Relaxed structures: WMo3C4

In WMo3C4, one C atom in 12 (next to 6 Mo) was replaced by O or P. All runs used one cell of 24 atoms, in which the atoms and the lattice relaxed.

WMo3C4 (P-6m2), relaxed in PBEsol (VASP):
{"group": "P-6m2", "cell": {"a": 5.791, "c": 2.813}, "sites": [["C", "1b", 0, 0, 0.5], ["C", "3k", 0.0008, 0.5004, 0.5], ["Mo", "3j", 0.3329, 0.1664, 0], ["W", "1c", "1/3", "2/3", 0]]}

O substituting for C (next to 6 Mo) in WMo3C4 (P-6m2), 1 in 12, relaxed in PBEsol (VASP):
{"group": "R32", "cell": {"a": 10.026, "c": 8.444}, "sites": [["C", "6c", 0, 0, 0.3333], ["C", "9d", 0, 0.5009, 0], ["C", "18f", 0.0007, 0.5005, 0.666], ["Mo", "9e", 0, 0.8333, 0.5], ["Mo", "18f", 0.0003, 0.8327, 0.8314], ["O", "3a", 0, 0, 0], ["W", "9e", 0, 0.3332, 0.5]]}

P substituting for C (next to 6 Mo) in WMo3C4 (P-6m2), 1 in 12, relaxed in PBEsol (VASP):
{"group": "R32", "cell": {"a": 10.129, "c": 8.545}, "sites": [["C", "6c", 0, 0, 0.334], ["C", "9d", 0, 0.4972, 0], ["C", "18f", 0.0005, 0.5001, 0.6685], ["Mo", "9e", 0, 0.8352, 0.5], ["Mo", "18f", 0.0005, 0.8269, 0.1732], ["P", "3a", 0, 0, 0], ["W", "9e", 0, 0.3345, 0.5]]}
